Relaxed structures: YSc3Ru6Ni2

In YSc3Ru6Ni2, every Y atom was replaced by Mg, Lu or Hf. Each began in the structure of YSc3Ru6Ni2, and the atoms and the lattice relaxed within its symmetry.

YSc3Ru6Ni2 (R3m), relaxed in SOGGA11 (VASP):
{"group": "R3m", "cell": {"a": 5.146, "c": 25.653}, "sites": [["Ni", "3a", 0, 0, 0.0004], ["Ni", "3a", 0, 0, 0.4996], ["Ru", "9b", 0.0007, 0.5004, 0.2517], ["Ru", "9b", 0.1673, 0.3346, 0.0822], ["Sc", "3a", 0, 0, 0.3125], ["Sc", "3a", 0, 0, 0.6885], ["Sc", "3a", 0, 0, 0.8086], ["Y", "3a", 0, 0, 0.1886]]}

MgSc3Ru6Ni2 (R3m), relaxed in PBEsol (VASP):
{"group": "R3m", "cell": {"a": 5.043, "c": 24.676}, "sites": [["Mg", "3a", 0, 0, 0.8122], ["Ni", "3a", 0, 0, 0.4999], ["Ni", "3a", 0, 0, 0.9998], ["Ru", "9b", 0.0004, 0.5002, 0.25], ["Ru", "9b", 0.1667, 0.3335, 0.0832], ["Sc", "3a", 0, 0, 0.1867], ["Sc", "3a", 0, 0, 0.3119], ["Sc", "3a", 0, 0, 0.6897]]}

MgSc3Ru6Ni2 (R3m), relaxed in SOGGA11 (VASP):
{"group": "R3m", "cell": {"a": 5.093, "c": 25.339}, "sites": [["Mg", "3a", 0, 0, 0.8118], ["Ni", "3a", 0, 0, 0.4997], ["Ni", "3a", 0, 0, 0.9997], ["Ru", "9b", 0, 0.5, 0.7499], ["Ru", "9b", 0.0005, 0.5002, 0.2501], ["Sc", "3a", 0, 0, 0.1871], ["Sc", "3a", 0, 0, 0.3112], ["Sc", "3a", 0, 0, 0.6906]]}

LuSc3Ru6Ni2 (R3m), relaxed in PBEsol (VASP):
{"group": "R3m", "cell": {"a": 5.08, "c": 24.834}, "sites": [["Lu", "3a", 0, 0, 0.8119], ["Ni", "3a", 0, 0, 0.5002], ["Ni", "3a", 0, 0, 0.9999], ["Ru", "9b", 0.0007, 0.5003, 0.2507], ["Ru", "9b", 0.1668, 0.3336, 0.0825], ["Sc", "3a", 0, 0, 0.1893], ["Sc", "3a", 0, 0, 0.3118], ["Sc", "3a", 0, 0, 0.6874]]}

LuSc3Ru6Ni2 (R3m), relaxed in SOGGA11 (VASP):
{"group": "R3m", "cell": {"a": 5.139, "c": 25.535}, "sites": [["Lu", "3a", 0, 0, 0.8115], ["Ni", "3a", 0, 0, 0.5002], ["Ni", "3a", 0, 0, 0.9998], ["Ru", "9b", 0.0009, 0.5005, 0.2507], ["Ru", "9b", 0.1669, 0.3338, 0.0822], ["Sc", "3a", 0, 0, 0.1905], ["Sc", "3a", 0, 0, 0.3113], ["Sc", "3a", 0, 0, 0.6878]]}

HfSc3Ru6Ni2 (R3m), relaxed in PBEsol (VASP):
{"group": "R3m", "cell": {"a": 5.072, "c": 24.545}, "sites": [["Hf", "3a", 0, 0, 0.8114], ["Ni", "3a", 0, 0, 0.0002], ["Ni", "3a", 0, 0, 0.5001], ["Ru", "9b", 0.0006, 0.5003, 0.7507], ["Ru", "9b", 0.167, 0.3339, 0.5829], ["Sc", "3a", 0, 0, 0.1889], ["Sc", "3a", 0, 0, 0.312], ["Sc", "3a", 0, 0, 0.6869]]}

HfSc3Ru6Ni2 (R3m), relaxed in SOGGA11 (VASP):
{"group": "R3m", "cell": {"a": 5.125, "c": 25.187}, "sites": [["Hf", "3a", 0, 0, 0.1895], ["Ni", "3a", 0, 0, 0.4998], ["Ni", "3a", 0, 0, 0.9997], ["Ru", "9b", 0.0009, 0.5004, 0.7506], ["Ru", "9b", 0.167, 0.3339, 0.5824], ["Sc", "3a", 0, 0, 0.3129], ["Sc", "3a", 0, 0, 0.6886], ["Sc", "3a", 0, 0, 0.8105]]}

MgSc3Ru6Ni2 (R3m), held on the lattice of YSc3Ru6Ni2, relaxed in r2SCAN (VASP):
{"group": "R3m", "cell": {"a": 5.125, "c": 25.198}, "sites": [["Mg", "3a", 0, 0, 0.812], ["Ni", "3a", 0, 0, 0.4998], ["Ni", "3a", 0, 0, 0.9998], ["Ru", "9b", 0.0005, 0.5002, 0.25], ["Ru", "9b", 0.1667, 0.3333, 0.0833], ["Sc", "3a", 0, 0, 0.1869], ["Sc", "3a", 0, 0, 0.3116], ["Sc", "3a", 0, 0, 0.6902]]}

MgSc3Ru6Ni2 (R3m), held on the lattice of YSc3Ru6Ni2, relaxed in PBEsol (VASP):
{"group": "R3m", "cell": {"a": 5.091, "c": 24.96}, "sites": [["Mg", "3a", 0, 0, 0.8121], ["Ni", "3a", 0, 0, 0.4999], ["Ni", "3a", 0, 0, 0.9998], ["Ru", "9b", 0.0005, 0.5003, 0.2501], ["Ru", "9b", 0.1667, 0.3335, 0.0832], ["Sc", "3a", 0, 0, 0.1868], ["Sc", "3a", 0, 0, 0.3117], ["Sc", "3a", 0, 0, 0.6898]]}

MgSc3Ru6Ni2 (R3m), held on the lattice of YSc3Ru6Ni2, relaxed in SOGGA11 (VASP):
{"group": "R3m", "cell": {"a": 5.146, "c": 25.65}, "sites": [["Mg", "3a", 0, 0, 0.8117], ["Ni", "3a", 0, 0, 0.4997], ["Ni", "3a", 0, 0, 0.9997], ["Ru", "9b", 0.0001, 0.5, 0.7498], ["Ru", "9b", 0.0007, 0.5004, 0.2501], ["Sc", "3a", 0, 0, 0.1873], ["Sc", "3a", 0, 0, 0.311], ["Sc", "3a", 0, 0, 0.6909]]}
